Relaxed structures: Si

Films of Si with (001) faces were cut to different thicknesses. Hydrogen caps every broken bond. The in-plane lattice was held at the bulk's, and all atoms relaxed.

The (001) surface of Si (Fd-3m), 8.2 Å film, hydrogen-capped, relaxed in PBE (VASP):
10
Lattice="3.8668 0 0 0 3.8668 0 0 0 21.5332" pbc="T T F"
H 0.785 0 6.448
H 3.082 0 6.448
Si 1.933 0 7.378
Si 1.933 1.933 8.72
Si 0 1.933 10.085
Si 0 0 11.448
Si 1.933 0 12.813
Si 1.933 1.933 14.155
H 0.785 1.933 15.085
H 3.082 1.933 15.085

The (001) surface of Si (Fd-3m), 10.9 Å film, hydrogen-capped, relaxed in PBE (VASP):
12
Lattice="3.8668 0 0 0 3.8668 0 0 0 24.2676" pbc="T T F"
H 0.785 0 6.449
H 3.082 0 6.449
Si 1.933 0 7.379
Si 1.933 1.933 8.721
Si 0 1.933 10.087
Si 0 0 11.451
Si 1.933 0 12.816
Si 1.933 1.933 14.181
Si 0 1.933 15.546
Si 0 0 16.888
H 1.149 0 17.819
H 2.718 0 17.819
